Trigonal Pb3Ge2Te5 from first principles

The starting structure is that of PbTe (Fm-3m), with 2/5 of the Pb replaced by Ge in one ordered arrangement.

How was it computed?
PBEsol: plane-wave DFT (VASP), gave the structure
PET-OMat-S: machine-learned potential, relaxed for itself

Computing times, on virtual CPUs of a shared server
Method | k-points | One run
PBEsol (VASP) | 7×7×7 | 2.8 min on 8 CPUs
PET-OMat-S | n/a | under 1 s on 1 CPU
One run is the wall time to compute the 10-atom cell from scratch, at fixed geometry with those k-points, plus any analysis of its bands, orbitals and charges, which differs between methods.

A machine-learned potential finds that this structure, once disturbed, distorts and gains at least 6 meV per atom. Spin-orbit coupling is left out of the properties listed below, though the crystal holds Pb and Te.

Where are the atoms?
Trigonal, R-3m (No. 166, hexagonal axes), with a = 4.383 Å, c = 54.437 Å
Ge 6c (0, 0, 0.3988)
Te 6c (0, 0, 0.0946), 3b (0, 0, 1/2), 6c (0, 0, 0.2971)
Pb 6c (0, 0, 0.2025), 3a (0, 0, 0)

Ge has 6 Te at 2.99 Å.

What is known of its stability?
At 0 K, PET-OMat-S finds it unstable, with imaginary vibration at the zone centre (down to 52i cm⁻¹).

What does the calculation predict?
Property | PBEsol | PET-OMat-S
Band gap (eV) | 0.47 | n/a
Formation energy (eV/atom) | −0.243 | −0.265
Volume per atom (Å³) | 30.19 | 31.92
Bulk modulus (GPa) | n/a | 44
Harmonic-mean electron mass (m_e) | 0.109 | n/a
Harmonic-mean hole mass (m_e) | 0.10 | n/a

In PBEsol the gap is indirect; the conduction edge is mainly Pb p, Te s and Ge p.